Relaxed structures: Zr3SSe3Te2

In Zr3SSe3Te2, every Zr atom was replaced by Mo or Hf. Each began in the structure of Zr3SSe3Te2, and the atoms and the lattice relaxed within its symmetry.

Zr3SSe3Te2 (P3m1), relaxed in r2SCAN+rVV10 (our DFT code):
{"group": "P3m1", "cell": {"a": 3.829, "c": 19.067}, "sites": [["S", "1b", "1/3", "2/3", 0.4095], ["Se", "1b", "1/3", "2/3", 0.0968], ["Se", "1c", "2/3", "1/3", 0.2564], ["Se", "1c", "2/3", "1/3", 0.5682], ["Te", "1b", "1/3", "2/3", 0.7457], ["Te", "1c", "2/3", "1/3", 0.9193], ["Zr", "1a", 0, 0, 0.0181], ["Zr", "1a", 0, 0, 0.3392], ["Zr", "1a", 0, 0, 0.6469]]}

Mo3SSe3Te2 (P3m1), unstable to distortion according to a learned potential, relaxed in rVV10 (our DFT code):
{"group": "P3m1", "cell": {"a": 3.408, "c": 20.105}, "sites": [["Mo", "1a", 0, 0, 0.0232], ["Mo", "1a", 0, 0, 0.3418], ["Mo", "1a", 0, 0, 0.639], ["S", "1b", "1/3", "2/3", 0.4149], ["Se", "1b", "1/3", "2/3", 0.1053], ["Se", "1c", "2/3", "1/3", 0.2566], ["Se", "1c", "2/3", "1/3", 0.5569], ["Te", "1b", "1/3", "2/3", 0.7379], ["Te", "1c", "2/3", "1/3", 0.9243]]}

Mo3SSe3Te2 (P3m1), unstable to distortion according to a learned potential, relaxed in LDA (VASP):
{"group": "P3m1", "cell": {"a": 3.286, "c": 19.703}, "sites": [["Mo", "1a", 0, 0, 0.0259], ["Mo", "1a", 0, 0, 0.3429], ["Mo", "1a", 0, 0, 0.6349], ["S", "1b", "1/3", "2/3", 0.4176], ["Se", "1b", "1/3", "2/3", 0.1089], ["Se", "1c", "2/3", "1/3", 0.2568], ["Se", "1c", "2/3", "1/3", 0.5521], ["Te", "1b", "1/3", "2/3", 0.7348], ["Te", "1c", "2/3", "1/3", 0.9261]]}

Hf3SSe3Te2 (P3m1), relaxed in r2SCAN+rVV10 (our DFT code):
{"group": "P3m1", "cell": {"a": 3.797, "c": 19.115}, "sites": [["Hf", "1a", 0, 0, 0.0178], ["Hf", "1a", 0, 0, 0.3391], ["Hf", "1a", 0, 0, 0.647], ["S", "1b", "1/3", "2/3", 0.4091], ["Se", "1b", "1/3", "2/3", 0.0959], ["Se", "1c", "2/3", "1/3", 0.2574], ["Se", "1c", "2/3", "1/3", 0.5689], ["Te", "1b", "1/3", "2/3", 0.7442], ["Te", "1c", "2/3", "1/3", 0.9206]]}

Hf3SSe3Te2 (P3m1), relaxed in rVV10 (our DFT code):
{"group": "P3m1", "cell": {"a": 3.837, "c": 19.104}, "sites": [["Hf", "1a", 0, 0, 0.0184], ["Hf", "1a", 0, 0, 0.3397], ["Hf", "1a", 0, 0, 0.6463], ["S", "1b", "1/3", "2/3", 0.4102], ["Se", "1b", "1/3", "2/3", 0.098], ["Se", "1c", "2/3", "1/3", 0.256], ["Se", "1c", "2/3", "1/3", 0.5667], ["Te", "1b", "1/3", "2/3", 0.7454], ["Te", "1c", "2/3", "1/3", 0.9192]]}

Hf3SSe3Te2 (P3m1), relaxed in LDA (VASP):
{"group": "P3m1", "cell": {"a": 3.69, "c": 18.565}, "sites": [["Hf", "1a", 0, 0, 0.0178], ["Hf", "1a", 0, 0, 0.339], ["Hf", "1a", 0, 0, 0.6473], ["S", "1b", "1/3", "2/3", 0.4121], ["Se", "1b", "1/3", "2/3", 0.0996], ["Se", "1c", "2/3", "1/3", 0.2534], ["Se", "1c", "2/3", "1/3", 0.5656], ["Te", "1b", "1/3", "2/3", 0.7493], ["Te", "1c", "2/3", "1/3", 0.9159]]}

Mo3SSe3Te2 (P3m1), held on the lattice of Zr3SSe3Te2, spin-polarized, relaxed in r2SCAN+rVV10 (our DFT code):
{"group": "P3m1", "cell": {"a": 3.829, "c": 19.069}, "sites": [["Mo", "1a", 0, 0, 0.036], ["Mo", "1a", 0, 0, 0.3408], ["Mo", "1a", 0, 0, 0.6297], ["S", "1b", "1/3", "2/3", 0.3993], ["Se", "1b", "1/3", "2/3", 0.1041], ["Se", "1c", "2/3", "1/3", 0.2625], ["Se", "1c", "2/3", "1/3", 0.5616], ["Te", "1b", "1/3", "2/3", 0.7234], ["Te", "1c", "2/3", "1/3", 0.9426]]}

Mo3SSe3Te2 (P3m1), held on the lattice of Zr3SSe3Te2, spin-polarized, relaxed in rVV10 (our DFT code):
{"group": "P3m1", "cell": {"a": 3.859, "c": 19.064}, "sites": [["Mo", "1a", 0, 0, 0.0274], ["Mo", "1a", 0, 0, 0.3416], ["Mo", "1a", 0, 0, 0.638], ["S", "1b", "1/3", "2/3", 0.4009], ["Se", "1b", "1/3", "2/3", 0.1014], ["Se", "1c", "2/3", "1/3", 0.2611], ["Se", "1c", "2/3", "1/3", 0.5642], ["Te", "1b", "1/3", "2/3", 0.7317], ["Te", "1c", "2/3", "1/3", 0.9336]]}

Mo3SSe3Te2 (P3m1), held on the lattice of Zr3SSe3Te2, spin-polarized, relaxed in LDA (VASP) (doubtful):
{"group": "P3m1", "cell": {"a": 3.721, "c": 18.457}, "sites": [["Mo", "1a", 0, 0, 0.0366], ["Mo", "1a", 0, 0, 0.3399], ["Mo", "1a", 0, 0, 0.6284], ["S", "1b", "1/3", "2/3", 0.4061], ["Se", "1b", "1/3", "2/3", 0.1128], ["Se", "1c", "2/3", "1/3", 0.2586], ["Se", "1c", "2/3", "1/3", 0.5525], ["Te", "1b", "1/3", "2/3", 0.7235], ["Te", "1c", "2/3", "1/3", 0.9416]]}
